Relaxed structures: InAlN2

One point defect at a time was put into InAlN2: N vacancy (next to 1 Al and 3 In); Al vacancy; Al-on-In antisite. The perfect cell has 36 atoms. Its lattice was held, and the atoms relaxed.

A neutral N vacancy (next to 1 Al and 3 In) in InAlN2 (P3m1), 36-atom cell, relaxed in PBEsol (VASP):
{"group": "R3m", "cell": {"a": 9.922, "c": 16.346}, "sites": [["Al", "3a", 0, 0, 0.1133], ["Al", "3a", 0, 0, 0.4471], ["Al", "3a", 0, 0, 0.7648], ["Al", "18c", 0.002, 0.3336, 0.7795], ["In", "9b", 0.2013, 0.1007, 0.9446], ["In", "9b", 0.2208, 0.4416, 0.2771], ["In", "9b", 0.2222, 0.4443, 0.9478], ["N", "3a", 0, 0, 0.2279], ["N", "3a", 0, 0, 0.5615], ["N", "9b", 0.2204, 0.1102, 0.7461], ["N", "9b", 0.2218, 0.4437, 0.0815], ["N", "9b", 0.222, 0.111, 0.0797], ["N", "18c", 0.0069, 0.3394, 0.5608]]}

A neutral Al-on-In antisite in InAlN2 (P3m1), 36-atom cell, relaxed in PBEsol (VASP):
{"group": "R3m", "cell": {"a": 9.922, "c": 16.346}, "sites": [["Al", "3a", 0, 0, 0.1654], ["Al", "9b", 0.1094, 0.2188, 0.004], ["Al", "9b", 0.11, 0.2201, 0.3319], ["Al", "9b", 0.1108, 0.5554, 0.3351], ["In", "3a", 0, 0, 0.502], ["In", "3a", 0, 0, 0.8356], ["In", "18c", 0.0005, 0.331, 0.1679], ["N", "3a", 0, 0, 0.2883], ["N", "3a", 0, 0, 0.6349], ["N", "3a", 0, 0, 0.9683], ["N", "9b", 0.101, 0.2021, 0.1205], ["N", "9b", 0.1108, 0.2216, 0.4474], ["N", "9b", 0.111, 0.222, 0.7826], ["N", "18c", 0.0003, 0.3322, 0.9689]]}
